Trigonal BiNiO3 from first principles

BiNiO3 was derived from LaNiO3 (R-3c) by replacing La by Bi.

How was it computed?
r2SCAN: meta-GGA DFT (VASP), gave the structure
SevenNet-0: machine-learned potential, relaxed for itself

Computing times, on virtual CPUs of a shared Intel Xeon server
Method | k-points | One run
r2SCAN (VASP) | 8×8×8 | not given
r2SCAN (GPAW) | 8×8×8 | 9.2 min on 8 CPUs
TPSS (VASP) | 8×8×8 | not given
TM (VASP) | 8×8×8 | not given
SevenNet-0 | n/a | under 1 s on 1 CPU
PBEsol+DMFT (w2dynamics) | 10×10×10 | not given
One run is the wall time to compute the 10-atom cell from scratch, at fixed geometry with those k-points, plus any analysis of its bands, orbitals and charges, which differs between methods. DMFT's k-points and times are for primitive cells, which can have fewer atoms, and one run covers its bands and all the iterations of its loop.

A machine-learned potential finds that this structure, once disturbed, distorts and gains at least 82 meV per atom. The properties listed below are for a state with no moment on Ni. The density of states is a broadened average over interpolated bands, and can be 20% or more from the value at the Fermi level itself.

Where are the atoms?
The crystal is trigonal (R-3c). Its primitive cell in fractional coordinates:
a, b, c = 5.307, 5.307, 5.307 Å; α, β, γ = 61.73°, 61.73°, 61.73°
O 0.6809 0.8191 0.25
O 0.3191 0.1809 0.75
O 0.25 0.6809 0.8191
O 0.75 0.3191 0.1809
O 0.8191 0.25 0.6809
O 0.1809 0.75 0.3191
Ni 0 0 0
Ni 0.5 0.5 0.5
Bi 0.25 0.25 0.25
Bi 0.75 0.75 0.75

What is known of its stability?
At 0 K, SevenNet-0 finds it unstable, with imaginary vibration at the zone centre (down to 116i cm⁻¹).

What does the calculation predict?
Method | Formation energy (eV/atom) | Volume per atom (Å³) | Density of states at E_F (states/eV per atom)
r2SCAN | −1.110 | 10.98 | 0.38
SevenNet-0 | n/a | 11.40 | n/a

It has no band gap in r2SCAN, and the states at the Fermi level are mainly Ni d and O p. The hybrid HSE06 in the program VASP has no result, as it failed a test of convergence. Dynamical mean-field theory (PBEsol+DMFT in w2dynamics; U = 8.9 eV and J = 0.93 eV on Ni d; a static U of 8 eV on O p) describes the paramagnet at 600 K. Such results depend on U and J, and some true Mott insulators stay metals. The paramagnet is a metal whose quasiparticles are damped, so its mass enhancement is rough. It has a mass enhancement of 2.6 and no large unscreened d moment.

What has been measured?
A sample of this composition has been made, with a cell that fits P-1 (quoted by Ishiwata et al., 2005).